Relaxed structures: W2NiAl5

In W2NiAl5, every Ni atom was replaced by Co, Ru or Pt. Each began in the structure of W2NiAl5, and the atoms and the lattice relaxed within its symmetry.

W2CoAl5 (P4/mmm), spin-polarized, relaxed in PBEsol (VASP):
{"group": "P4/mmm", "cell": {"a": 3.736, "c": 8.177}, "sites": [["Al", "1c", 0.5, 0.5, 0], ["Al", "4i", 0, 0.5, 0.2619], ["Co", "1b", 0, 0, 0.5], ["W", "1a", 0, 0, 0], ["W", "1d", 0.5, 0.5, 0.5]]}

W2PtAl5 (P4/mmm), held on the lattice of W2NiAl5, relaxed in PBEsol (VASP):
{"group": "P4/mmm", "cell": {"a": 3.741, "c": 8.158}, "sites": [["Al", "1c", 0.5, 0.5, 0], ["Al", "4i", 0, 0.5, 0.2556], ["Pt", "1b", 0, 0, 0.5], ["W", "1a", 0, 0, 0], ["W", "1d", 0.5, 0.5, 0.5]]}
